Relaxed structures from a DFT study of Sb on Pb's site in Pb2ZrTiO6 (R3m)

They can include metastable forms and reference structures, such as a clean host or a free molecule. Learned potentials proposed many of the starting structures, and made any amorphous part.

A periodic cell (O36Pb11SbTi6Zr6, charge +1), relaxed in r2SCAN:
60
Lattice="5.7339 -6.621 -4.7477 -2.867 8.2762 -4.7477 5.7339 6.621 4.7477" pbc="T T T"
Sb 2.942 1.674 -9.137
O 4.141 2.481 -7.737
Ti 2.866 1.653 -6.135
O 5.714 -1.658 -5.307
O 4.335 0.863 -5.336
O 2.832 3.292 -5.302
O 4.32 5.764 -5.312
O 7.172 5.82 -5.281
O 1.461 5.856 -5.295
Pb 5.774 3.353 -4.785
Zr 5.711 0.022 -3.88
Zr 8.618 4.914 -3.912
Zr 2.879 4.951 -3.895
O 8.739 6.803 -3.011
O 7.312 8.936 -3.003
O 7.169 -0.952 -2.87
O 4.192 -0.853 -2.86
O 5.849 1.772 -2.876
O 4.4 4.074 -2.872
O 1.343 4.162 -2.855
O 2.972 6.712 -2.867
O 4.215 9.114 -2.85
O 7.089 4.164 -2.843
O 1.494 8.988 -2.832
Pb 5.865 -3.147 -2.495
Pb 8.555 1.616 -2.454
Pb 0.089 6.519 -2.464
Pb 5.634 6.55 -2.453
Pb 2.735 1.628 -2.426
Ti 8.669 -1.659 -1.498
Ti 2.891 -1.64 -1.492
Ti -0.013 3.281 -1.487
Ti 5.727 3.31 -1.508
Ti 2.87 8.269 -1.506
O 2.77 -0.001 -0.553
O 8.469 0.009 -0.584
O 4.33 2.439 -0.57
O 1.461 2.53 -0.559
O 7.188 2.534 -0.552
O 10.054 2.451 -0.557
O 5.692 4.966 -0.559
O 1.497 7.372 -0.551
O 7.215 7.389 -0.568
O 4.338 7.483 -0.564
O 4.351 12.331 -0.579
O 2.838 9.919 -0.542
Pb 5.824 -0.05 -0.066
Pb 2.796 4.982 -0.063
Pb 8.569 4.946 -0.038
Pb 5.727 9.944 -0.035
Zr 8.592 1.666 0.836
Zr 2.98 1.681 0.852
Zr 5.699 6.608 0.894
O 2.847 3.393 1.901
O 8.594 3.392 1.876
O 7.217 5.688 1.864
O 4.143 5.794 1.884
O 5.83 8.393 1.857
O 4.385 10.702 1.889
Pb 5.901 3.342 2.281

A periodic cell (O36Pb11SbTi6Zr6, charge +1), relaxed in r2SCAN:
60
Lattice="5.7339 -6.621 -4.7477 -2.867 8.2762 -4.7477 5.7339 6.621 4.7477" pbc="T T T"
O 4.19 2.377 -7.791
Ti 2.844 1.663 -6.249
O 4.374 0.831 -5.374
O 5.807 -1.64 -5.319
O 3.018 3.293 -5.329
O 4.25 5.846 -5.311
O 7.081 5.736 -5.244
O 1.342 5.792 -5.227
Pb 5.655 3.294 -4.807
Sb -2.33 7.985 -4.685
Zr 5.684 0.015 -3.88
Zr 8.57 4.875 -3.894
Zr 2.874 4.984 -3.898
O 8.729 6.778 -3.018
O 7.186 -0.921 -2.884
O 5.804 1.746 -2.861
O 1.433 4.027 -2.853
O 4.421 4.075 -2.89
O 4.254 9.013 -2.908
O 4.176 -0.867 -2.802
O 7.156 4.064 -2.77
O 2.939 6.686 -2.815
O 1.521 9.032 -2.797
O 7.218 9.014 -2.729
Pb 5.982 -3.276 -2.531
Pb 2.722 1.783 -2.471
Pb 5.658 6.67 -2.462
Pb 8.5 1.65 -2.418
Pb 0.053 6.541 -2.429
Ti 2.968 -1.697 -1.585
Ti 8.671 -1.657 -1.484
Ti -0.019 3.284 -1.477
Ti 5.727 3.312 -1.496
Ti 2.872 8.284 -1.522
O 8.483 0.015 -0.561
O 4.289 2.438 -0.581
O 4.377 7.474 -0.576
O 3.016 9.958 -0.573
O 2.581 -0.025 -0.503
O 1.443 2.538 -0.54
O 7.136 2.478 -0.511
O 9.995 2.565 -0.534
O 5.758 4.95 -0.548
O 1.532 7.425 -0.499
O 7.275 7.363 -0.527
O 4.153 12.646 -0.525
Pb 5.951 0.008 -0.091
Pb 2.73 5.034 -0.095
Pb 8.429 4.985 -0.118
Pb 5.711 9.902 -0.039
Zr 8.731 1.62 0.887
Zr 2.998 1.689 0.863
Zr 5.673 6.611 0.903
O 7.198 5.675 1.836
O 4.167 5.706 1.902
O 5.765 8.381 1.886
O 4.447 10.772 1.865
O 2.728 3.35 1.951
O 8.457 3.356 2.001
Pb 5.912 3.37 2.247

A periodic cell (O36Pb11SbTi6Zr6, charge +1), relaxed in r2SCAN:
60
Lattice="5.7339 -6.621 -4.7477 -2.867 8.2762 -4.7477 5.7339 6.621 4.7477" pbc="T T T"
O 4.109 2.439 -7.752
Ti 2.813 1.65 -6.23
O 4.312 0.877 -5.333
O 2.853 3.304 -5.306
O 4.154 5.882 -5.306
O 5.77 -1.731 -5.247
O 7.008 5.739 -5.228
O 1.268 5.752 -5.209
Pb 5.797 3.343 -4.817
Pb 0.005 3.355 -4.822
Zr 5.594 0.002 -3.878
Zr 2.871 4.964 -3.882
Zr 8.581 5.049 -3.898
O 7.131 -0.897 -2.872
O 5.799 1.735 -2.855
O 4.393 4.074 -2.882
O 2.782 6.699 -2.855
O 4.13 9.079 -2.866
O 1.431 3.969 -2.774
O 7.116 4.06 -2.839
O 8.55 6.723 -2.822
O 7.141 9.016 -2.767
O 4.127 -0.86 -2.748
O 1.354 8.976 -2.737
Pb 2.658 1.809 -2.557
Pb 5.889 -3.23 -2.501
Pb 8.361 1.722 -2.511
Pb 5.839 6.683 -2.482
Pb 0.123 6.762 -2.489
Ti 2.867 -1.717 -1.542
Ti 8.63 -1.635 -1.507
Ti 5.682 3.337 -1.522
Ti -0.168 3.356 -1.546
Ti 2.889 8.31 -1.512
O 4.223 2.489 -0.587
O 5.783 4.965 -0.564
O 4.271 7.412 -0.567
O 4.21 12.34 -0.594
O 8.38 -0.005 -0.529
O 1.244 2.199 -0.496
O 7.106 2.513 -0.538
O 9.958 2.501 -0.546
O 1.463 7.34 -0.515
O 7.177 7.42 -0.496
O 2.812 9.887 -0.515
O 2.499 -0.081 -0.421
Pb 5.919 -0.085 -0.135
Pb 8.361 4.949 -0.105
Pb 2.667 5.197 -0.136
Sb 0.499 0.292 -0.05
Zr 8.649 1.62 0.845
Zr 3.025 1.773 0.881
Zr 5.622 6.623 0.903
O 8.438 3.385 1.906
O 4.106 5.715 1.909
O 7.125 5.684 1.893
O 5.747 8.361 1.882
O 4.386 10.717 1.887
O 2.656 3.365 1.982
Pb 5.912 3.357 2.253

A periodic cell (O78Pb25SbTi13Zr13, charge -1), relaxed in r2SCAN:
130
Lattice="11.4679 -3.3105 4.7477 8.6009 1.6552 -9.4954 2.867 8.2762 9.4954" pbc="T T T"
O 9.9 2.206 -7.779
Ti 8.607 1.606 -6.122
O 8.665 3.418 -5.423
O 12.951 0.806 -5.296
O 15.782 0.819 -5.303
O 10.139 1.067 -5.16
O 7.187 1.06 -5.071
Pb 11.46 3.298 -4.78
Zr 17.248 0.007 -3.901
Zr 8.572 4.936 -3.894
Zr 11.484 0.017 -3.836
O 18.772 -1.097 -2.976
O 13.013 -0.908 -2.863
O 15.733 -0.851 -2.883
O 7.067 4.042 -2.892
O 10.146 4.122 -2.886
O 12.86 4.126 -2.853
O 17.272 1.723 -2.849
O 5.583 1.756 -2.822
O 11.565 1.778 -2.828
Pb 8.616 1.576 -2.429
Pb 14.351 1.703 -2.423
Pb 11.405 6.553 -2.444
Ti 14.305 -1.628 -1.476
Ti 5.734 3.31 -1.499
Ti 11.477 3.333 -1.49
Ti 17.192 3.322 -1.505
O 2.875 0.012 -0.605
O 14.348 0.029 -0.566
O 7.129 2.457 -0.572
O 10.042 2.498 -0.569
O 12.943 2.547 -0.555
O 15.802 2.478 -0.565
O 18.668 2.541 -0.58
O 11.499 4.975 -0.567
O 17.249 4.99 -0.584
O 9.927 7.274 -0.617
O 13.003 7.316 -0.589
O 8.597 0.019 -0.545
O 4.276 2.518 -0.523
Pb 8.697 5.118 -0.073
Pb 14.155 5.078 -0.089
Pb 5.79 -0.009 -0.031
Pb 11.424 0.02 -0.014
Pb 17.132 -0.043 -0.033
Sb 11.441 9.875 0.186
Zr 2.856 1.636 0.849
Zr 8.602 1.733 0.876
Zr 14.317 1.714 0.892
Zr 17.193 6.628 0.876
Zr 11.456 6.92 0.883
O 10.089 0.789 1.847
O 20.012 3.389 1.847
O 9.995 5.746 1.826
O 12.948 5.748 1.82
O 11.438 -1.511 1.877
O 4.351 0.782 1.895
O 7.093 0.778 1.875
O 12.795 0.821 1.855
O 15.83 0.808 1.889
O 2.826 3.359 1.923
O 8.602 3.444 1.914
O 14.367 3.442 1.931
O 18.698 5.724 1.88
O 7.295 5.837 1.854
O 15.652 5.844 1.914
Pb 11.447 3.596 2.22
Pb 14.4 -1.658 2.298
Pb 8.695 -1.529 2.292
Pb 5.702 3.324 2.317
Pb 17.182 3.303 2.301
Pb 8.394 8.28 2.269
Pb 14.404 8.286 2.336
O 11.523 8.112 2.529
Ti 11.509 0.079 3.247
Ti 8.595 5.011 3.225
Ti 14.344 5.003 3.219
Ti 20.032 4.994 3.208
Ti 5.761 0.008 3.251
O 8.649 6.702 4.148
O 9.957 -0.631 4.163
O 12.966 -0.634 4.196
O 5.744 1.673 4.157
O 11.455 1.731 4.16
O 17.18 1.684 4.153
O 4.316 4.165 4.189
O 7.168 4.205 4.154
O 10.053 4.239 4.186
O 12.865 4.247 4.167
O 15.758 4.228 4.21
O 18.604 4.15 4.165
O 20.084 6.607 4.178
O 14.224 6.703 4.168
Pb 11.519 6.608 4.571
Pb 8.723 1.628 4.675
Pb 14.303 1.579 4.684
Pb 5.685 6.623 4.71
Pb 17.247 6.659 4.721
Zr 5.77 3.312 5.615
Zr 17.169 3.316 5.602
Zr 11.49 3.361 5.602
Zr 8.617 8.27 5.636
O 7.281 2.415 6.619
O 9.98 2.441 6.594
O 13.006 2.445 6.601
O 15.711 2.387 6.628
O 5.822 5.069 6.603
O 17.301 5.062 6.644
O 4.376 7.349 6.624
O 7.056 7.429 6.602
O 11.528 5.054 6.711
O 10.1 7.422 6.693
O 12.82 7.468 6.667
Pb 11.496 0.109 7.059
Pb 8.597 4.964 7.066
Pb 14.259 4.991 7.102
Ti 14.344 1.682 8.002
Ti 5.747 6.626 7.969
Ti 11.461 6.622 8
O 12.893 0.915 8.942
O 14.36 3.352 8.912
O 7.211 5.816 8.9
O 18.668 5.848 8.923
O 10.047 5.822 8.964
O 12.942 5.836 8.957
O 15.8 5.799 8.967
Pb 11.426 3.265 9.443
Zr 14.32 4.979 10.44
O 12.809 4.049 11.378
O 8.592 6.736 11.371

A periodic cell (O36Pb11SbTi6Zr6, charge -1), relaxed in r2SCAN:
60
Lattice="5.7339 -6.621 -4.7477 -2.867 8.2762 -4.7477 5.7339 6.621 4.7477" pbc="T T T"
O 4.345 2.308 -7.336
Ti 2.846 1.699 -6.252
O 7.089 5.583 -5.378
O 1.382 5.643 -5.29
O 4.246 5.866 -5.348
O 5.86 -1.753 -5.209
O 4.213 0.626 -5.211
O 2.929 3.231 -5.121
Pb 5.784 3.344 -4.835
Zr 5.737 -0.012 -3.874
Zr 2.915 5.008 -3.886
Zr 8.617 5.103 -3.922
O 1.689 -0.799 -2.889
O 7.365 -0.717 -2.853
O 5.65 1.743 -2.853
O 7.194 3.96 -2.894
O 2.717 6.774 -2.893
O 4.26 8.991 -2.854
O 1.52 9.213 -2.888
O 4.398 -1.024 -2.755
O 4.473 4.206 -2.835
O -1.326 4.296 -2.78
O 1.496 4.067 -2.744
O 8.407 6.637 -2.682
Pb 2.912 1.738 -2.551
Pb 8.446 1.811 -2.57
Pb 5.634 -3.2 -2.497
O 7.149 9.139 -2.549
Pb -0.022 6.754 -2.439
Pb 5.87 6.659 -2.347
Ti 0.016 3.443 -1.685
Ti 8.592 -1.666 -1.563
Ti 2.859 -1.662 -1.532
Ti 5.721 3.328 -1.489
Ti 2.912 8.256 -1.487
O 1.287 2.146 -0.706
O 10.132 2.276 -0.659
O 8.888 -0.082 -0.564
O 7.158 2.357 -0.584
O 4.231 2.579 -0.56
O 1.359 7.551 -0.575
O 4.284 12.429 -0.594
O 3.038 -0.073 -0.509
O 5.898 4.93 -0.532
O 4.214 7.331 -0.51
O 2.977 9.89 -0.529
O 7.149 7.41 -0.429
Pb 5.782 9.964 -0.277
Pb 8.509 5.17 -0.178
Pb 5.61 0.054 -0.055
Pb 2.909 4.945 -0.087
Zr 2.717 1.585 0.861
Zr 8.623 1.621 0.873
Zr 5.717 6.68 1.058
O 5.631 8.618 1.629
O 2.593 3.368 1.782
O 8.599 3.361 1.849
O 4.256 5.405 1.76
Pb 5.674 3.23 2.237
Sb 5.506 7.084 4.083

A periodic cell (O36Pb11SbTi6Zr6, charge -1), relaxed in r2SCAN:
60
Lattice="5.7339 -6.621 -4.7477 -2.867 8.2762 -4.7477 5.7339 6.621 4.7477" pbc="T T T"
O 4.072 2.494 -7.78
O 2.982 0.01 -7.378
Ti 2.756 1.654 -6.197
O 5.75 -1.638 -5.335
O 4.457 0.95 -5.33
O 3.06 3.316 -5.285
O 1.373 5.676 -5.269
O 4.274 5.854 -5.275
O 7.113 5.781 -5.248
O 1.563 0.864 -4.988
Pb 5.581 3.273 -4.824
Zr 5.691 -0.004 -3.883
Zr 2.828 5.012 -3.886
Zr 8.532 5.095 -3.928
O -1.201 4.24 -2.998
O 4.212 -0.93 -2.852
O 7.199 -0.926 -2.874
O 4.404 4.064 -2.878
O 4.326 8.953 -2.905
O 5.748 1.736 -2.845
O 1.462 3.929 -2.807
O 7.23 4.016 -2.767
O 2.941 6.673 -2.782
O 1.52 9.059 -2.748
Pb 8.411 1.831 -2.605
Pb 5.945 -3.242 -2.462
Pb 2.818 1.893 -2.503
Pb -0.22 6.639 -2.509
Pb 5.533 6.83 -2.5
O 7.075 8.906 -2.522
Ti -0.153 3.379 -1.61
Ti 2.919 -1.556 -1.51
Ti 8.669 -1.637 -1.521
Ti 5.739 3.368 -1.477
Ti 2.836 8.317 -1.482
O 9.598 2.936 -0.809
O 8.528 0.008 -0.589
O 4.207 2.573 -0.554
O 4.362 12.304 -0.572
O 3.009 -0.048 -0.488
O 1.322 2.305 -0.541
O 7.006 2.371 -0.484
O 5.804 4.939 -0.485
O 4.367 7.4 -0.537
O 2.992 9.89 -0.476
O 1.568 7.42 -0.447
Pb 5.634 10.187 -0.302
Pb 5.983 0.106 -0.097
Pb 8.514 5.009 -0.139
Pb 2.834 5.118 -0.085
Sb 0.116 0.631 -0.05
Zr 8.846 1.666 0.754
Zr 3.002 1.667 0.871
Zr 5.724 6.682 0.944
O 4.186 5.625 1.844
O 8.533 3.316 1.87
O 2.713 3.336 1.954
O 7.195 5.642 1.956
O 5.545 8.279 2.141
Pb 6.034 3.446 2.178

A periodic cell (O78Pb25SbTi13Zr13, charge +3), relaxed in r2SCAN:
130
Lattice="11.4679 -3.3105 4.7477 8.6009 1.6552 -9.4954 2.867 8.2762 9.4954" pbc="T T T"
O 9.629 2.521 -7.998
Ti 8.563 1.643 -6.105
O 10.084 0.803 -5.482
O 12.984 0.694 -5.313
O 7.262 0.702 -5.247
O 8.651 3.219 -5.221
Pb 11.499 3.346 -4.777
Sb 19.497 -1.362 -4.263
Zr 11.441 -0.022 -3.904
Zr 8.602 4.948 -3.877
Zr 16.945 0.109 -3.845
O 12.877 -0.982 -2.854
O 15.553 -0.82 -2.857
O 11.494 1.725 -2.903
O 17.192 1.788 -2.918
O 7.021 4.101 -2.894
O 12.793 4.086 -2.85
O 5.734 1.715 -2.83
O 10.058 4.031 -2.789
O 18.528 -0.811 -2.673
Pb 11.606 6.688 -2.537
Pb 8.656 1.678 -2.402
Pb 14.212 1.703 -2.438
Ti 14.302 -1.682 -1.482
Ti 5.777 3.279 -1.493
Ti 11.454 3.303 -1.481
Ti 17.187 3.317 -1.476
O 10.052 7.201 -0.71
O 2.903 -0.028 -0.591
O 12.912 2.438 -0.604
O 15.783 2.374 -0.556
O 18.615 2.387 -0.589
O 7.231 2.518 -0.57
O 12.96 7.309 -0.594
O 8.512 -0.068 -0.49
O 14.181 -0.047 -0.521
O 10.085 2.337 -0.519
O 4.392 2.405 -0.498
O 17.198 4.884 -0.455
O 11.477 4.848 -0.448
Pb 11.58 -0.042 -0.151
Pb 5.774 -0.008 -0.101
Pb 8.586 4.944 -0.053
Pb 14.395 5.071 -0.068
Pb 17.161 0.074 -0.038
Zr 2.88 1.644 0.792
Zr 11.46 6.579 0.781
Zr 8.63 1.623 0.925
Zr 14.336 1.689 0.872
Zr 17.283 6.589 0.909
O 11.237 8.564 1.496
O 6.959 0.856 1.829
O 12.663 0.911 1.834
O 11.518 -1.555 1.855
O 15.758 0.696 1.911
O 2.847 3.34 1.883
O 8.668 3.386 1.896
O 14.351 3.428 1.874
O 19.955 3.404 1.857
O 7.254 5.719 1.879
O 9.964 5.779 1.906
O 12.93 5.757 1.923
O 15.659 5.816 1.895
O 4.229 0.691 1.966
O 18.759 5.824 2.041
O 9.89 0.559 2.12
Pb 14.461 -1.668 2.247
Pb 8.722 -1.605 2.159
Pb 14.522 8.216 2.229
Pb 5.709 3.271 2.302
Pb 17.246 3.282 2.307
Pb 11.504 3.445 2.251
Pb 8.397 8.144 2.26
Ti 5.716 -0.008 3.2
Ti 11.602 0.029 3.179
Ti 20.122 4.82 3.201
Ti 8.604 4.947 3.24
Ti 14.324 4.945 3.233
O 7.305 -0.859 4.036
O 13.111 -0.68 4.042
O 5.706 1.582 4.21
O 17.203 1.651 4.165
O 4.288 4.086 4.191
O 7.184 4.052 4.168
O 10.03 4.131 4.212
O 12.91 4.066 4.169
O 18.701 4.128 4.232
O 15.807 4.18 4.189
O 8.531 6.589 4.187
O 14.353 6.574 4.206
O 11.375 1.549 4.256
O 10.424 -1.27 4.406
O 20.583 6.425 4.456
Pb 14.319 1.608 4.7
Pb 8.634 1.797 4.667
Pb 16.998 6.514 4.673
Pb 5.762 6.569 4.706
Pb 11.43 6.576 4.732
Zr 5.753 3.277 5.636
Zr 11.476 3.301 5.618
Zr 17.165 3.259 5.622
Zr 8.6 8.265 5.627
O 12.947 2.344 6.637
O 15.669 2.39 6.642
O 5.759 5.033 6.595
O 11.561 5.038 6.629
O 17.256 5.019 6.644
O 4.357 7.295 6.645
O 7.068 7.373 6.611
O 12.738 7.473 6.624
O 7.242 2.424 6.693
O 9.967 2.427 6.673
O 10.039 7.266 6.655
Pb 11.426 0.191 6.995
Pb 14.31 4.934 7.069
Pb 8.593 5.03 7.067
Ti 14.334 1.617 8.002
Ti 5.746 6.622 8.007
Ti 11.476 6.612 8
O 14.284 3.268 8.932
O 7.186 5.741 8.918
O 10.074 5.694 8.943
O 15.759 5.728 8.933
O 12.907 5.78 8.938
O 18.638 5.812 8.933
O 12.893 0.791 8.965
Pb 11.545 3.353 9.416
Zr 14.373 4.952 10.395
O 8.588 6.736 11.316
O 12.836 4.027 11.357

A periodic cell (O36Pb11SbTi6Zr6, charge +3), relaxed in r2SCAN:
60
Lattice="5.7339 -6.621 -4.7477 -2.867 8.2762 -4.7477 5.7339 6.621 4.7477" pbc="T T T"
O 4.192 2.104 -7.944
Ti 2.877 1.603 -6.096
O 2.853 3.349 -5.462
O 5.688 -1.624 -5.354
O 1.46 5.885 -5.283
O 4.291 0.95 -5.169
O 4.447 5.812 -5.186
O 7.358 6.335 -5.025
O -1.491 6.361 -4.98
Pb 3 -1.801 -4.862
Pb 5.662 3.223 -4.809
Sb 8.641 7.645 -4.254
Zr 5.82 0.003 -3.895
Zr 8.589 4.716 -3.857
Zr 2.872 4.967 -3.947
O 7.371 8.757 -3.237
O 4.293 -0.981 -2.904
O 7.235 -1.023 -2.863
O 4.334 4.011 -2.902
O 7.037 4.038 -2.862
O 1.364 4.084 -2.888
O 1.592 9.104 -2.926
O 2.877 6.663 -2.785
O 4.304 8.996 -2.827
O 5.678 1.681 -2.739
Pb 5.533 -3.216 -2.584
Pb 8.882 1.498 -2.567
O 8.619 6.538 -2.64
Pb 2.998 1.785 -2.5
Pb 0.138 6.407 -2.541
Pb 5.587 6.556 -2.51
Ti 2.938 -1.499 -1.569
Ti 8.533 -1.593 -1.546
Ti 0.055 3.259 -1.485
Ti 5.772 3.289 -1.495
Ti 2.894 8.231 -1.533
O 3.116 0.134 -0.697
O 8.461 0.103 -0.705
O 2.848 10.038 -0.657
O 10.012 2.578 -0.555
O 5.656 5.028 -0.607
O 1.469 2.575 -0.495
O 4.278 2.614 -0.489
O 1.442 7.519 -0.517
O 4.276 7.527 -0.486
O 7.127 7.579 -0.506
O 7.093 2.605 -0.379
Pb 5.705 -0.025 -0.128
Pb 2.997 4.932 -0.13
Pb 5.773 9.783 -0.074
Zr 8.564 1.627 0.79
Zr 2.885 1.675 0.826
Zr 5.816 6.542 0.902
O 4.424 10.7 1.848
O 7.315 5.658 1.888
O 4.201 5.803 1.87
O 5.693 8.339 1.926
O 8.754 3.283 1.991
Pb 5.622 3.122 2.076
O 3.081 3.315 2.065

A periodic cell (O78Pb25SbTi13Zr13, charge +3), relaxed in r2SCAN:
130
Lattice="11.4679 -3.3105 4.7477 8.6009 1.6552 -9.4954 2.867 8.2762 9.4954" pbc="T T T"
O 9.902 2.117 -7.952
Ti 8.611 1.639 -6.068
O 8.62 3.375 -5.444
O 12.894 0.851 -5.271
O 10.023 0.925 -5.187
O 15.747 0.941 -5.188
O 7.157 0.97 -5.201
Pb 11.545 3.317 -4.798
Zr 17.179 0.002 -3.922
Zr 11.504 0.002 -3.835
Zr 8.602 5.003 -3.836
O 18.809 -1.172 -3.227
O 7.127 4.019 -2.881
O 10.162 4.115 -2.907
O 12.8 4.112 -2.872
O 13.02 -0.862 -2.834
O 15.746 -0.887 -2.818
O 5.615 1.738 -2.805
O 17.311 1.692 -2.8
O 11.49 1.759 -2.789
Pb 11.438 6.452 -2.61
Pb 8.594 1.659 -2.416
Pb 14.401 1.658 -2.438
Ti 14.329 -1.645 -1.477
Ti 5.72 3.309 -1.493
Ti 11.471 3.269 -1.514
Ti 17.229 3.323 -1.474
O 3.126 0.126 -0.683
O 11.465 5.104 -0.658
O 7.169 2.488 -0.563
O 17.109 4.984 -0.55
O 8.656 0.018 -0.528
O 14.369 0.006 -0.524
O 15.781 2.491 -0.549
O 4.289 2.607 -0.49
O 10.027 2.576 -0.528
O 12.916 2.566 -0.516
O 18.656 2.565 -0.481
O 10.189 8.006 -0.288
O 12.798 8.008 -0.264
Pb 8.44 4.884 -0.058
Pb 14.503 4.879 -0.051
Pb 5.7 -0.016 -0.018
Pb 11.446 0.026 -0.032
Pb 17.176 0.022 -0.022
Sb 11.485 9.291 0.517
Zr 2.893 1.672 0.821
Zr 8.554 1.654 0.906
Zr 14.327 1.654 0.89
Zr 17.235 6.62 0.893
Zr 11.474 6.345 0.952
O 11.401 -1.487 1.856
O 4.342 0.772 1.893
O 7.057 0.793 1.933
O 12.811 0.84 1.919
O 15.902 0.847 1.902
O 10.14 0.906 1.905
O 2.755 3.351 1.943
O 8.47 3.418 1.91
O 14.504 3.416 1.899
O 13.01 5.643 1.912
O 18.7 5.631 1.88
O 9.914 5.666 1.877
O 7.244 5.82 1.948
O 15.682 5.819 1.908
O 20.279 3.386 2.045
O 11.466 8.179 2.108
Pb 8.704 -1.659 2.258
Pb 14.354 -1.628 2.259
Pb 11.394 3.095 2.317
Pb 17.082 3.273 2.291
Pb 8.394 8.137 2.258
Pb 14.558 8.175 2.293
Pb 5.726 3.286 2.361
Ti 19.994 5.054 3.238
Ti 11.473 -0.052 3.284
Ti 5.753 0.025 3.296
Ti 8.587 4.951 3.291
Ti 14.327 4.956 3.293
O 9.981 -0.784 4.147
O 19.857 6.745 4.072
O 12.913 -0.825 4.165
O 11.48 1.635 4.236
O 5.682 1.702 4.199
O 17.308 1.682 4.192
O 10.012 4.085 4.191
O 12.967 4.093 4.244
O 4.261 4.155 4.248
O 15.841 4.17 4.185
O 8.687 6.622 4.206
O 14.325 6.622 4.221
O 7.129 4.209 4.261
O 18.768 4.167 4.304
Pb 8.614 1.623 4.737
Pb 14.255 1.645 4.729
Pb 5.702 6.625 4.71
Pb 11.472 6.621 4.743
Pb 17.217 6.589 4.72
Zr 11.46 3.331 5.631
Zr 17.16 3.288 5.638
Zr 8.601 8.284 5.629
Zr 5.755 3.345 5.689
O 7.233 2.366 6.644
O 15.656 2.403 6.646
O 11.415 5.083 6.637
O 17.225 5.058 6.649
O 7.139 7.268 6.622
O 9.952 2.448 6.679
O 12.946 2.427 6.678
O 12.844 7.381 6.659
O 4.459 7.531 6.655
O 10.14 7.451 6.655
O 5.571 5.061 6.788
Pb 11.484 0.169 7.047
Pb 8.684 5.011 7.066
Pb 14.328 4.998 7.087
Ti 14.338 1.667 8.024
Ti 11.492 6.649 8.012
Ti 5.815 6.72 7.976
O 10.025 5.803 8.944
O 12.885 5.776 8.937
O 15.741 5.828 8.931
O 12.881 0.905 8.986
O 14.339 3.328 8.977
O 18.59 5.73 8.975
O 7.114 5.839 9.012
Pb 11.569 3.336 9.454
Zr 14.362 4.983 10.413
O 12.778 4.206 11.389
O 8.586 6.703 11.444

A periodic cell (O78Pb25SbTi13Zr13, charge +3), relaxed in r2SCAN:
130
Lattice="11.4679 -3.3105 4.7477 8.6009 1.6552 -9.4954 2.867 8.2762 9.4954" pbc="T T T"
O 9.746 2.536 -7.668
Ti 8.619 1.731 -6.114
O 15.757 0.635 -5.361
O 9.996 0.72 -5.402
O 7.172 0.799 -5.366
O 12.89 0.855 -5.282
O 8.73 3.232 -5.11
Pb 11.473 3.349 -4.731
Sb 19.746 -1.056 -4.37
Zr 11.467 0.007 -3.87
Zr 17.001 0.15 -3.813
Zr 8.567 4.963 -3.815
O 15.734 -1.062 -2.871
O 11.339 1.771 -2.861
O 13.015 -0.76 -2.807
O 5.607 1.775 -2.846
O 16.967 1.794 -2.788
O 7.123 4.015 -2.777
O 12.887 4.006 -2.785
O 10.179 4.258 -2.779
O 18.662 -0.693 -2.747
Pb 11.524 6.591 -2.52
Pb 8.613 1.632 -2.387
Pb 14.179 1.685 -2.375
Ti 14.316 -1.656 -1.47
Ti 5.726 3.261 -1.464
Ti 11.425 3.313 -1.426
Ti 17.154 3.302 -1.414
O 10.001 7.126 -0.694
O 4.116 2.594 -0.562
O 12.964 7.33 -0.623
O 3.13 -0.121 -0.454
O 8.777 -0.03 -0.484
O 14.456 -0.016 -0.507
O 12.808 2.332 -0.505
O 7.067 2.375 -0.501
O 18.546 2.353 -0.511
O 9.949 2.549 -0.521
O 15.686 2.594 -0.479
O 17.363 4.938 -0.461
O 11.585 4.883 -0.417
Pb 11.361 -0.201 -0.137
Pb 5.731 -0.132 -0.072
Pb 17.108 0.059 -0.01
Pb 8.605 4.942 -0.044
Pb 14.309 4.992 -0.037
Zr 11.481 6.715 0.779
Zr 2.892 1.601 0.881
Zr 8.577 1.625 0.944
Zr 14.232 1.617 0.948
Zr 17.258 6.561 0.936
O 11.327 8.721 1.281
O 11.201 -1.585 1.81
O 2.682 3.395 1.824
O 7.082 0.701 1.912
O 15.918 0.951 1.888
O 8.552 3.411 1.883
O 14.208 3.404 1.918
O 19.829 3.44 1.907
O 10.065 5.721 1.933
O 15.698 5.713 1.914
O 7.309 5.825 1.934
O 12.971 5.887 1.932
O 4.345 0.876 2.005
O 12.946 0.512 2.105
O 10.118 0.841 2.1
O 18.846 6.009 2.099
Pb 8.637 -1.79 2.246
Pb 11.401 3.612 2.217
Pb 14.331 -1.851 2.276
Pb 17.096 3.153 2.272
Pb 5.727 3.28 2.315
Pb 14.471 8.159 2.273
Pb 8.51 8.343 2.273
Ti 11.424 0.049 3.194
Ti 20.127 4.852 3.236
Ti 5.725 -0.009 3.263
Ti 14.323 4.947 3.26
Ti 8.579 4.995 3.263
O 12.563 -1.632 4.139
O 17.281 1.65 4.208
O 4.241 3.983 4.186
O 9.983 3.992 4.196
O 7.147 4.134 4.176
O 15.731 4.08 4.208
O 12.836 4.23 4.202
O 14.453 6.604 4.223
O 5.858 1.586 4.266
O 18.713 4.331 4.342
O 8.655 6.564 4.271
O 20.844 6.577 4.278
O 11.665 1.452 4.374
O 10.179 -0.934 4.488
Pb 14.361 1.652 4.703
Pb 8.59 1.832 4.73
Pb 17.078 6.535 4.691
Pb 5.814 6.609 4.709
Pb 11.476 6.621 4.743
Zr 11.484 3.321 5.625
Zr 17.215 3.295 5.641
Zr 8.634 8.282 5.637
Zr 5.738 3.29 5.652
O 15.757 2.292 6.644
O 5.724 5.075 6.574
O 11.365 5.066 6.649
O 12.865 7.344 6.648
O 7.149 7.356 6.646
O 10.043 2.316 6.677
O 13.033 2.546 6.694
O 7.353 2.61 6.687
O 17.028 5.034 6.669
O 4.462 7.491 6.701
O 10.174 7.516 6.699
Pb 11.484 0.241 7.033
Pb 8.575 4.933 7.071
Pb 14.351 4.927 7.051
Ti 14.363 1.647 7.995
Ti 5.778 6.578 8.029
Ti 11.468 6.591 8.017
O 14.482 3.281 8.932
O 7.194 5.645 8.921
O 12.884 5.695 8.916
O 18.592 5.701 8.937
O 12.84 0.951 8.986
O 10.033 5.886 9.024
O 15.714 5.899 8.986
Pb 11.53 3.26 9.4
Zr 14.362 4.902 10.406
O 12.894 3.863 11.301
O 8.425 6.721 11.356
